Relaxed structures: NiAl2

The outermost plane of Al on both faces of a (001) film of NiAl2 was replaced by Ge, In or Sn. The film has 9 atoms in its cell. They relaxed, at the in-plane lattice that an earlier step gave it.

A (001) film of NiAl2, about 12 Å thick ({001} on the underlying tetragonal axes), relaxed in PBE (VASP):
9
Lattice="3.216 0 0 0 3.1654 0 0 0 23.5296" pbc="T T F"
Al 0 0 6.393
Ni 1.608 1.583 7.807
Al 0 0 8.991
Al 1.608 1.583 10.492
Ni 0 0 11.765
Al 1.608 1.583 13.037
Al 0 0 14.538
Ni 1.608 1.583 15.722
Al 0 0 17.137

A (001) film of NiAl2, about 12 Å thick ({001} on the underlying tetragonal axes), with Ge for the outermost Al, relaxed in PBE (VASP):
9
Lattice="3.216 0 0 0 3.1654 0 0 0 23.7579" pbc="T T F"
Ge 0 0 6.378
Ni 1.608 1.583 7.985
Al 0 0 9.046
Al 1.608 1.583 10.591
Ni 0 0 11.879
Al 1.608 1.583 13.167
Al 0 0 14.712
Ni 1.608 1.583 15.773
Ge 0 0 17.38

A (001) film of NiAl2, about 12 Å thick ({001} on the underlying tetragonal axes), with In for the outermost Al, relaxed in PBE (VASP):
9
Lattice="3.216 0 0 0 3.1654 0 0 0 23.7579" pbc="T T F"
In 0 0 6.043
Ni 1.608 1.583 8.046
Al 0 0 8.994
Al 1.608 1.583 10.582
Ni 0 0 11.879
Al 1.608 1.583 13.176
Al 0 0 14.764
Ni 1.608 1.583 15.711
In 0 0 17.715

A (001) film of NiAl2, about 12 Å thick ({001} on the underlying tetragonal axes), with Sn for the outermost Al, relaxed in PBE (VASP):
9
Lattice="3.216 0 0 0 3.1654 0 0 0 23.7579" pbc="T T F"
Sn 0 0 6.08
Ni 1.608 1.583 8.018
Al 0 0 9.009
Al 1.608 1.583 10.581
Ni 0 0 11.879
Al 1.608 1.583 13.177
Al 0 0 14.749
Ni 1.608 1.583 15.74
Sn 0 0 17.678
